Relaxed structures: Al5P4Sb

In Al5P4Sb, one Al atom in 25 (site 5 of 5) was replaced by Zn or Ga. All runs used one cell of 50 atoms, in which the atoms and the lattice relaxed.

Al5P4Sb (Cm), relaxed in r2SCAN:
{"group": "Cm", "cell": {"a": 13.153, "b": 3.967, "c": 9.723, "beta": 119.52}, "sites": [["Al", "2a", 0.116, 0.5, 0.4276], ["Al", "2a", 0.2031, 0, 0.8051], ["Al", "2a", 0.2827, 0.5, 0.1961], ["Al", "2a", 0.4032, 0, 0.5964], ["Al", "2a", 0.4953, 0.5, 0.976], ["P", "2a", 0.1052, 0.5, 0.6639], ["P", "2a", 0.1948, 0, 0.0453], ["P", "2a", 0.3053, 0.5, 0.4548], ["P", "2a", 0.396, 0, 0.8366], ["Sb", "2a", 0.4983, 0.5, 0.2483]]}

Al5P4Sb (Cm), relaxed in r2SCAN+rVV10:
{"group": "Cm", "cell": {"a": 13.126, "b": 3.96, "c": 9.704, "beta": 119.53}, "sites": [["Al", "2a", 0.116, 0.5, 0.4277], ["Al", "2a", 0.2032, 0, 0.8053], ["Al", "2a", 0.2826, 0.5, 0.1961], ["Al", "2a", 0.4033, 0, 0.5963], ["Al", "2a", 0.4953, 0.5, 0.9758], ["P", "2a", 0.1053, 0.5, 0.6641], ["P", "2a", 0.1949, 0, 0.0453], ["P", "2a", 0.3053, 0.5, 0.4548], ["P", "2a", 0.3959, 0, 0.8364], ["Sb", "2a", 0.4982, 0.5, 0.2482]]}

Zn substituting for Al (site 5 of 5) in Al5P4Sb (Cm), 1 in 25, relaxed in r2SCAN:
50
Lattice="-4.7783 0 8.5129 8.4115 0 8.5408 -6.5949 9.7824 -0.014" pbc="T T T"
Al -3.802 7.823 1.653
Sb -1.219 4.004 2.092
Al -7.096 7.842 3.646
Al -0.504 2.03 3.667
P -4.741 3.913 3.848
Zn -0.454 5.869 3.783
P -4.741 7.826 3.848
P 1.851 1.967 3.877
Al 2.466 0 5.087
Al -4.129 1.957 5.073
Al -4.113 5.869 5.082
P -1.793 1.97 5.649
P -8.376 7.834 5.636
P -1.793 9.769 5.649
P -1.811 5.869 5.671
Al -7.753 5.869 6.846
Al -1.159 0.009 6.859
Al 5.436 1.948 6.873
Al -1.182 3.935 6.871
Al -1.182 7.804 6.871
P 1.226 -0.001 7.122
P 1.214 3.911 7.122
P -5.373 5.869 7.102
P 1.214 7.828 7.122
Al 1.875 1.957 8.312
Al -4.721 3.918 8.309
Al 1.872 5.869 8.307
Al -4.721 7.821 8.309
P -2.429 0.002 8.89
P 4.166 1.955 8.904
P -2.429 3.911 8.912
P 4.159 5.869 8.895
P -2.429 7.827 8.912
Al 4.595 0.002 10.209
Al -2 1.954 10.195
Al 4.609 3.916 10.194
Al -1.996 5.869 10.216
Sb 7.194 0.045 10.64
Sb 0.599 1.911 10.626
Sb 0.606 5.869 10.617
Sb -5.998 7.735 10.605
Al 1.315 3.897 12.187
Al -5.282 9.709 12.18
P -2.905 5.869 12.393
P -2.927 9.772 12.39
Al -2.3 3.933 13.604
Al -2.3 7.806 13.604
P 0.036 3.905 14.177
P 3.043 1.957 15.649
Al 3.691 -0.001 16.839

Zn substituting for Al (site 5 of 5) in Al5P4Sb (Cm), 1 in 25, relaxed in PBEsol:
50
Lattice="-4.7658 0 8.4987 8.3952 0 8.5297 -6.5805 9.7516 -0.0155" pbc="T T T"
Al -3.795 7.799 1.649
Sb -1.214 4.011 2.091
Al -7.081 7.821 3.643
Al -0.504 2.032 3.664
P -4.729 3.9 3.839
Zn -0.449 5.851 3.794
P -4.729 7.802 3.839
P 1.848 1.961 3.872
Al 2.464 -0.001 5.077
Al -4.117 1.951 5.061
Al -4.102 5.851 5.068
P -1.791 1.964 5.645
P -8.358 7.809 5.631
P -1.791 9.738 5.645
P -1.807 5.851 5.662
Al -7.732 5.851 6.837
Al -1.152 0.01 6.85
Al 5.429 1.94 6.866
Al -1.177 3.922 6.864
Al -1.177 7.78 6.864
P 1.212 3.898 7.105
P -5.358 5.851 7.084
P 1.212 7.804 7.105
P -5.355 9.75 7.092
Al 1.875 1.952 8.296
Al -4.708 3.906 8.293
Al 1.871 5.851 8.289
Al -4.708 7.796 8.293
P -2.419 0.002 8.875
P 4.161 1.949 8.89
P -2.42 3.899 8.898
P 4.152 5.851 8.882
P -2.42 7.803 8.898
Al 4.582 0.003 10.196
Al -1.998 1.947 10.181
Al 4.6 3.903 10.179
Al -1.994 5.851 10.2
Sb 7.18 0.052 10.623
Sb 0.6 1.899 10.607
Sb 0.606 5.851 10.598
Sb -5.98 7.691 10.589
Al 1.314 3.881 12.172
Al -5.27 9.67 12.163
P -2.902 5.851 12.373
P -2.918 9.741 12.371
Al -2.288 3.921 13.58
Al -2.288 7.781 13.58
P 0.037 3.893 14.161
P 3.04 1.952 15.622
Al -2.891 9.75 16.795

Zn substituting for Al (site 5 of 5) in Al5P4Sb (Cm), 1 in 25, relaxed in r2SCAN+rVV10:
50
Lattice="-4.7683 0 8.4966 8.3946 0 8.5249 -6.5814 9.7599 -0.0142" pbc="T T T"
Al -3.795 7.805 1.65
Sb -1.216 4 2.088
Al -7.082 7.825 3.64
Al -0.503 2.028 3.661
P -4.731 3.904 3.84
Zn -0.452 5.856 3.779
P -4.731 7.808 3.84
P 1.848 1.963 3.87
Al 2.462 -0.001 5.076
Al -4.119 1.952 5.062
Al -4.104 5.856 5.07
P -1.79 1.965 5.64
P -8.359 7.816 5.627
P -1.79 9.747 5.64
P -1.808 5.856 5.661
Al -1.156 0.009 6.847
Al -7.737 5.856 6.834
Al 5.426 1.943 6.861
Al -1.179 3.926 6.86
Al -1.179 7.786 6.86
P 1.212 3.902 7.107
P -5.362 5.856 7.086
P 1.212 7.81 7.107
P -5.357 9.759 7.094
Al 1.871 1.953 8.296
Al -4.711 3.909 8.292
Al 1.868 5.856 8.29
Al -4.711 7.803 8.292
P -2.423 0.002 8.873
P 4.158 1.95 8.887
P -2.423 3.902 8.895
P 4.15 5.856 8.878
P -2.423 7.81 8.895
Al 4.585 0.002 10.191
Al -1.997 1.95 10.176
Al 4.6 3.907 10.174
Al -1.994 5.856 10.196
Sb 7.18 0.047 10.62
Sb 0.598 1.905 10.606
Sb 0.604 5.856 10.596
Sb -5.985 7.712 10.585
Al 1.313 3.887 12.165
Al -5.271 9.684 12.157
P -2.899 5.856 12.369
P -2.92 9.749 12.367
Al -2.294 3.924 13.577
Al -2.294 7.788 13.577
P 0.036 3.896 14.152
P 3.037 1.953 15.619
Al -2.897 9.759 16.793

Ga substituting for Al (site 5 of 5) in Al5P4Sb (Cm), 1 in 25, relaxed in r2SCAN:
50
Lattice="-4.7864 0 8.4612 8.3644 0 8.4545 -6.5754 9.9158 0.0033" pbc="T T T"
Al -3.796 7.931 1.663
Sb -1.209 3.957 2.107
Al -0.518 1.978 3.622
Ga -0.532 5.949 3.596
Al -7.096 7.932 3.622
P 1.84 1.983 3.847
P -4.738 3.967 3.852
P -4.738 7.932 3.852
Al 2.449 0 5.046
Al -4.126 1.984 5.049
Al -4.123 5.949 5.049
P 4.782 0.001 5.616
P -1.794 1.982 5.619
P -1.789 5.949 5.607
P -8.372 7.931 5.62
Al 5.393 1.985 6.809
Al -1.18 3.97 6.806
Al -7.757 5.949 6.814
Al -1.18 7.929 6.806
Al -7.758 9.914 6.815
P 1.203 -0.001 7.078
P 1.204 3.968 7.075
P -5.371 5.949 7.081
P 1.204 7.931 7.075
Al 1.843 1.985 8.254
Al -4.731 3.968 8.261
Al 1.842 5.949 8.256
Al -4.731 7.931 8.261
P 4.136 1.984 8.841
P -2.439 3.968 8.84
P 4.135 5.949 8.841
P -2.439 7.931 8.84
P -9.015 9.915 8.847
Al -2.007 1.984 10.117
Al 4.569 3.968 10.118
Al -2.01 5.949 10.119
Al -2.007 9.915 10.117
Sb 7.153 -0.001 10.554
Sb 0.578 1.984 10.557
Sb 0.576 5.949 10.561
Sb -5.996 7.942 10.568
Al 1.271 0.005 12.08
Al 1.268 3.966 12.077
P 3.629 0.001 12.304
P -2.96 5.949 12.301
Al -2.343 3.971 13.502
Al -2.343 7.928 13.502
P -0.008 3.968 14.074
P 2.992 1.984 15.536
Al -2.943 9.914 16.715

Ga substituting for Al (site 5 of 5) in Al5P4Sb (Cm), 1 in 25, relaxed in PBEsol:
50
Lattice="-4.7752 0 8.4422 8.3439 0 8.435 -6.5596 9.8977 0.0036" pbc="T T T"
Al -3.792 7.917 1.66
Sb -1.206 3.948 2.102
Al -0.517 1.973 3.621
Ga -0.533 5.939 3.59
Al -7.08 7.919 3.619
P 1.837 1.979 3.839
P -4.725 3.96 3.844
P -4.725 7.917 3.844
Al 2.446 -0.001 5.03
Al -4.113 1.98 5.034
Al -4.11 5.939 5.035
P 4.768 0.001 5.611
P -1.792 1.978 5.614
P -1.784 5.939 5.597
P -8.355 7.917 5.614
Al 5.381 1.982 6.796
Al -1.176 3.964 6.792
Al -7.737 5.939 6.802
Al -1.176 7.914 6.792
Al -7.738 9.895 6.803
P 1.201 3.961 7.054
P -5.358 5.939 7.061
P 1.201 7.917 7.054
P -5.36 9.896 7.061
Al 1.839 1.981 8.229
Al -4.72 3.961 8.238
Al 1.838 5.939 8.233
Al -4.72 7.917 8.238
P 4.126 1.981 8.822
P -2.432 3.961 8.82
P 4.126 5.939 8.822
P -2.432 7.916 8.82
P -8.993 9.896 8.829
Al -2.009 1.981 10.093
Al 4.552 3.96 10.095
Al -2.011 5.939 10.096
Al -2.009 9.896 10.093
Sb 7.135 0 10.527
Sb 0.575 1.98 10.53
Sb 0.574 5.939 10.536
Sb -5.982 7.929 10.544
Al 1.267 0.007 12.06
Al 1.264 3.958 12.054
P 3.622 0 12.277
P -2.957 5.939 12.273
Al -2.335 3.964 13.467
Al -2.335 7.913 13.467
P -0.011 3.961 14.049
P 2.984 1.981 15.496
Al -2.936 9.896 16.671

Ga substituting for Al (site 5 of 5) in Al5P4Sb (Cm), 1 in 25, relaxed in r2SCAN+rVV10:
50
Lattice="-4.777 0 8.4436 8.3464 0 8.4361 -6.5617 9.896 0.0038" pbc="T T T"
Al -3.789 7.915 1.66
Sb -1.207 3.95 2.103
Al -0.517 1.974 3.616
Ga -0.531 5.938 3.59
Al -7.082 7.916 3.616
P 1.836 1.979 3.838
P -4.727 3.959 3.844
P -4.727 7.916 3.844
Al 2.445 0 5.034
Al -4.117 1.98 5.037
Al -4.113 5.938 5.037
P 4.771 0.001 5.605
P -1.791 1.978 5.609
P -1.785 5.938 5.596
P -8.356 7.915 5.61
Al 5.382 1.981 6.795
Al -1.178 3.962 6.792
Al -7.741 5.938 6.802
Al -1.178 7.913 6.792
Al -7.742 9.894 6.803
P 1.201 3.96 7.058
P -5.36 5.938 7.065
P 1.201 7.915 7.058
P -5.362 9.895 7.066
Al 1.839 1.981 8.235
Al -4.722 3.96 8.243
Al 1.837 5.938 8.237
Al -4.722 7.915 8.243
P 4.127 1.98 8.823
P -2.434 3.96 8.821
P 4.126 5.938 8.822
P -2.434 7.915 8.821
P -8.997 9.895 8.83
Al -2.005 1.98 10.096
Al 4.557 3.96 10.096
Al -2.008 5.938 10.097
Al -2.005 9.895 10.096
Sb 0.575 1.981 10.534
Sb 0.573 5.938 10.538
Sb -5.984 7.925 10.546
Sb 0.575 9.894 10.534
Al 1.267 0.006 12.056
Al 1.265 3.959 12.053
P 3.621 0.001 12.278
P -2.955 5.938 12.275
Al -2.338 3.963 13.472
Al -2.338 7.912 13.472
P -0.009 3.96 14.046
P 2.985 1.98 15.502
Al -2.938 9.894 16.679
